Orthorhombic Na4Ag3AuTe2Se2 from first principles

Na4Ag3AuTe2Se2 was built from NaCuSe (P4/nmm) by replacing Cu by Ag, then making a 1 + 1 superlattice of Se and Te (001) planes, then replacing 25% of the Ag by Au in an ordered pattern.

The geometry is from PBEsol (our DFT code, 420 eV cutoff) under symmetry constraints. Values from the machine-learned potential PET-MAD-S 1.6 and r2SCAN (our DFT code) follow a separate relaxation.

Computing times, on virtual CPUs of a shared Intel Xeon (Granite Rapids) server
Method | k-points | One run
PBEsol (our DFT code) | 4×4×4 | 2.3 min on 1 CPU
r2SCAN (our DFT code) | 4×4×4 | 70 s on 1 CPU
HSE06 (VASP) | 2×2×2 | not given
PET-MAD-S 1.6 | n/a | under 1 s on 1 CPU
One run is the wall time to compute the 12-atom cell from scratch, at fixed geometry with those k-points, plus any analysis of its bands, orbitals and charges, which differs between methods.

A machine-learned potential finds that this structure, once disturbed, distorts and gains at least 17 meV per atom. Spin-orbit coupling is left out of the properties listed below, though the crystal holds Te.

data_Na4Ag3AuTe2Se2
_symmetry_space_group_name_H-M 'Fmm2'
_symmetry_Int_Tables_number 42
_cell_length_a 8.672
_cell_length_b 8.695
_cell_length_c 14.599
_cell_angle_alpha 90
_cell_angle_beta 90
_cell_angle_gamma 90
loop_
_atom_site_label
_atom_site_fract_x
_atom_site_fract_y
_atom_site_fract_z
Na1 0.2553 0 0.4117
Na2 0 0.2548 0.0789
Au1 0 0 0.7505
Ag1 0 0 0.257
Ag2 0.25 0.25 0.2552
Te1 0.2467 0 0.1273
Se1 0 0.2498 0.3731

Property | PBEsol | PET-MAD-S 1.6 | r2SCAN
Band gap (eV) | 0.00 | n/a | 0.36
Formation energy (eV/atom) | −0.516 | −0.655 | −0.650
Volume per atom (Å³) | 22.93 | 23.73 | 23.59
Harmonic-mean electron mass (m_e) | n/a | n/a | 0.091
Harmonic-mean hole mass (m_e) | n/a | n/a | 0.19

It has no band gap in PBEsol.

At 0 K, PBEsol finds it unstable, with imaginary vibration at the zone centre (down to 30i cm⁻¹).